Cubic Ta4GeSn3 from first principles

This crystal was modelled from Si4GeSn3 (P-43m; itself made from GeSi7 by substitution) by replacing Si by Pb, then replacing Pb by Ta.

The geometry is from r2SCAN (our DFT code, 500 eV cutoff) under symmetry constraints. Values from the hybrid HSE06 (our DFT code) and PBEsol (our DFT code) follow a separate relaxation.

Computing times, on virtual CPUs of a shared AMD EPYC server
Method | k-points | One run
r2SCAN (our DFT code) | 5×5×5 | 25 s on 1 CPU
r2SCAN (VASP) | 5×5×5 | not given
PBEsol (our DFT code) | 5×5×5 | 17 s on 1 CPU
r2SCAN+rVV10 (our DFT code) | 5×5×5 | 24 s on 1 CPU
mBEEF (VASP) | 5×5×5 | not given
HSE06 (our DFT code) | 5×5×5 | 48 s on 4 CPUs
One run is the wall time to compute the 8-atom cell from scratch, at fixed geometry with those k-points, plus any analysis of its bands, orbitals and charges, which differs between methods.

A machine-learned potential finds that this structure, once disturbed, distorts and gains at least 1222 meV per atom. HSE06 tends to make a metal's bands too wide and its moments too large, so a GGA is often nearer to measurement. The density of states is a broadened average over interpolated bands, and can be 20% or more from the value at the Fermi level itself.

The crystal is cubic (P-43m). Its primitive cell in JSON:
{"lattice_angstrom": [[6.1624, 0.0, 0.0], [0.0, 6.1624, 0.0], [0.0, 0.0, 6.1624]], "species": ["Ta", "Ta", "Ta", "Ta", "Ge", "Sn", "Sn", "Sn"], "fractional": [[0.2337, 0.2337, 0.2337], [0.7663, 0.2337, 0.7663], [0.7663, 0.7663, 0.2337], [0.2337, 0.7663, 0.7663], [0.0, 0.0, 0.0], [0.0, 0.5, 0.5], [0.5, 0.5, 0.0], [0.5, 0.0, 0.5]]}

Property | r2SCAN | HSE06 | PBEsol
Formation energy (eV/atom) | 1.423 | 1.500 | 1.504
Volume per atom (Å³) | 29.25 | 29.23 | 28.56
Density of states at E_F (states/eV per atom) | 0.83 | 0.55 | 1.02
Highest phonon at Γ (cm⁻¹) | 242 | 242 | 245

It has no band gap in r2SCAN, and the states at the Fermi level are mainly Ta d. It has none in HSE06 either. With 7×7×7 k-points in place of 5×5×5, r2SCAN gives a density of states at E_F of 0.91 states/eV per atom.

At 0 K, r2SCAN finds it unstable, with imaginary vibration at the zone centre (down to 46i cm⁻¹). In r2SCAN it is unstable against its elements.